Relaxed structures: BaSrTiSnO6

In BaSrTiSnO6, one Sr atom in 4 was replaced by Mg, Cs or La. All runs used one cell of 40 atoms, in which the atoms and the lattice relaxed.

Mg substituting for Sr in BaSrTiSnO6 (F-43m), 1 in 4, relaxed in PBEsol (VASP):
{"group": "Cmm2", "cell": {"a": 11.354, "b": 11.409, "c": 8.039}, "sites": [["Ba", "2a", 0, 0, 0.5032], ["Ba", "2b", 0, 0.5, 0.5191], ["Ba", "4c", 0.25, 0.25, 0.0002], ["Mg", "2b", 0, 0.5, 0.1262], ["O", "4d", 0.23, 0, 0.0076], ["O", "4d", 0.2405, 0.5, 0.4923], ["O", "4e", 0, 0.2295, 0.9933], ["O", "4e", 0, 0.2565, 0.5038], ["O", "8f", 0.1192, 0.3852, 0.2272], ["O", "8f", 0.1229, 0.1275, 0.7388], ["O", "8f", 0.1244, 0.3676, 0.752], ["O", "8f", 0.134, 0.1261, 0.264], ["Sn", "4d", 0.2478, 0.5, 0.754], ["Sn", "4e", 0, 0.2485, 0.2498], ["Sr", "2a", 0, 0, 0.9799], ["Sr", "4c", 0.25, 0.25, 0.5139], ["Ti", "4d", 0.2458, 0, 0.2507], ["Ti", "4e", 0, 0.2508, 0.7541]]}

Cs substituting for Sr in BaSrTiSnO6 (F-43m), 1 in 4, relaxed in PBEsol (VASP):
{"group": "P-43m", "cell": {"a": 8.075}, "sites": [["Ba", "1a", 0, 0, 0], ["Ba", "3c", 0, 0.5, 0.5], ["Cs", "1b", 0.5, 0.5, 0.5], ["O", "12i", 0.0055, 0.2475, 0.7525], ["O", "12i", 0.2392, 0.2392, 0.5073], ["Sn", "4e", 0.2509, 0.2509, 0.2509], ["Sr", "3d", 0, 0, 0.5], ["Ti", "4e", 0.2473, 0.2473, 0.7527]]}

La substituting for Sr in BaSrTiSnO6 (F-43m), 1 in 4, spin-polarized, relaxed in PBEsol (VASP):
40
Lattice="-8.0224 0.0044 -0.0065 0.0077 -5.7291 5.734 0.0015 5.6793 5.6842" pbc="T T T"
O -1.705 -1.307 1.334
O -1.837 1.319 1.35
O -3.953 -0.144 2.649
Sn -6.013 -0.007 2.829
Ti -2.008 -0.005 2.845
O -0.047 0.054 3.096
O -2.227 1.439 4.147
O -2.097 -1.445 4.185
O -5.782 1.503 4.219
O -5.784 -4.219 4.262
O -5.919 -1.503 4.262
O -5.952 4.229 4.261
O -7.974 -3.101 5.519
O -7.973 2.715 5.5
Ti -6.006 -2.863 5.685
Sn -2.01 -2.864 5.7
Ba -4.008 -0.019 5.681
Sr 0.002 0.016 5.688
Ti -6.022 2.828 5.661
Sn -2.011 2.83 5.674
La 0.004 -5.688 5.752
O -4.061 -2.827 6.013
O -4.063 2.914 5.954
O -6.181 -4.348 7.025
O -6.263 -1.442 7.023
O -6.112 1.417 7.044
O -6.311 4.312 6.962
O -1.742 -1.36 7.099
O -1.903 1.346 7.121
O -3.958 -0.181 8.378
Sn -6.018 -0.03 8.53
Ti -2.017 -0.03 8.542
Ba -0.001 2.82 8.527
Ba 0.004 -2.884 8.554
Sr -4.008 -2.845 8.596
Sr -4.008 2.808 8.552
O -0.038 0.042 8.924
O -2.067 -1.44 9.928
O -2.227 1.391 9.882
Ba -4.005 -0.041 11.389
